Relaxed structures: NaLaOSe

In NaLaOSe, one Se atom in 13 was replaced by Cl, As or I. All runs used one cell of 52 atoms, in which the atoms and the lattice relaxed.

Cl substituting for Se in NaLaOSe (R3m), 1 in 13, relaxed in PBE:
{"group": "R3", "cell": {"a": 14.423, "c": 19.829}, "sites": [["Cl", "3a", 0, 0, 0.1218], ["La", "3a", 0, 0, 0.8783], ["La", "9b", 0.0255, 0.4354, 0.5495], ["La", "9b", 0.0518, 0.8688, 0.2226], ["La", "9b", 0.1037, 0.7433, 0.5483], ["La", "9b", 0.1791, 0.0508, 0.5497], ["Na", "3a", 0, 0, 0.3703], ["Na", "9b", 0.029, 0.4314, 0.0378], ["Na", "9b", 0.0521, 0.8672, 0.7032], ["Na", "9b", 0.1007, 0.7431, 0.0372], ["Na", "9b", 0.1733, 0.0486, 0.0356], ["O", "3a", 0, 0, 0.5893], ["O", "9b", 0.026, 0.4371, 0.2562], ["O", "9b", 0.0512, 0.8733, 0.9222], ["O", "9b", 0.1003, 0.7426, 0.259], ["O", "9b", 0.1784, 0.0501, 0.2597], ["Se", "9b", 0.0314, 0.4422, 0.7849], ["Se", "9b", 0.0517, 0.8718, 0.4495], ["Se", "9b", 0.1077, 0.7423, 0.7843], ["Se", "9b", 0.1811, 0.0512, 0.7805]]}

As substituting for Se in NaLaOSe (R3m), 1 in 13, spin-polarized, relaxed in PBE:
{"group": "R3", "cell": {"a": 14.43, "c": 19.615}, "sites": [["As", "3a", 0, 0, 0.3478], ["La", "3a", 0, 0, 0.1145], ["La", "9b", 0.0256, 0.4361, 0.7808], ["La", "9b", 0.0512, 0.8721, 0.4509], ["La", "9b", 0.1026, 0.7438, 0.7799], ["La", "9b", 0.1794, 0.0514, 0.7805], ["Na", "3a", 0, 0, 0.6003], ["Na", "9b", 0.0257, 0.4327, 0.267], ["Na", "9b", 0.0507, 0.869, 0.9331], ["Na", "9b", 0.1027, 0.7453, 0.2665], ["Na", "9b", 0.1793, 0.0516, 0.2642], ["O", "3a", 0, 0, 0.8215], ["O", "9b", 0.0255, 0.4358, 0.4895], ["O", "9b", 0.0511, 0.8709, 0.1554], ["O", "9b", 0.1033, 0.7416, 0.4899], ["O", "9b", 0.181, 0.0517, 0.4923], ["Se", "9b", 0.0287, 0.4384, 0.0148], ["Se", "9b", 0.0518, 0.8717, 0.6794], ["Se", "9b", 0.1045, 0.7426, 0.0144], ["Se", "9b", 0.179, 0.0506, 0.0133]]}

I substituting for Se in NaLaOSe (R3m), 1 in 13, relaxed in PBE:
{"group": "R3", "cell": {"a": 14.471, "c": 20.033}, "sites": [["I", "3a", 0, 0, 0.0837], ["La", "3a", 0, 0, 0.8862], ["La", "9b", 0.0248, 0.4371, 0.547], ["La", "9b", 0.0537, 0.8709, 0.2155], ["La", "9b", 0.1014, 0.7413, 0.5503], ["La", "9b", 0.1793, 0.0487, 0.5566], ["Na", "3a", 0, 0, 0.375], ["Na", "9b", 0.0316, 0.4484, 0.0415], ["Na", "9b", 0.0493, 0.8735, 0.7067], ["Na", "9b", 0.105, 0.7397, 0.0389], ["Na", "9b", 0.168, 0.4416, 0.6939], ["O", "3a", 0, 0, 0.5982], ["O", "9b", 0.0172, 0.4341, 0.262], ["O", "9b", 0.0536, 0.8704, 0.9195], ["O", "9b", 0.1025, 0.7507, 0.26], ["O", "9b", 0.1758, 0.0515, 0.2502], ["Se", "9b", 0.0191, 0.4332, 0.785], ["Se", "9b", 0.0476, 0.8726, 0.4585], ["Se", "9b", 0.1013, 0.741, 0.7819], ["Se", "9b", 0.1804, 0.052, 0.7847]]}
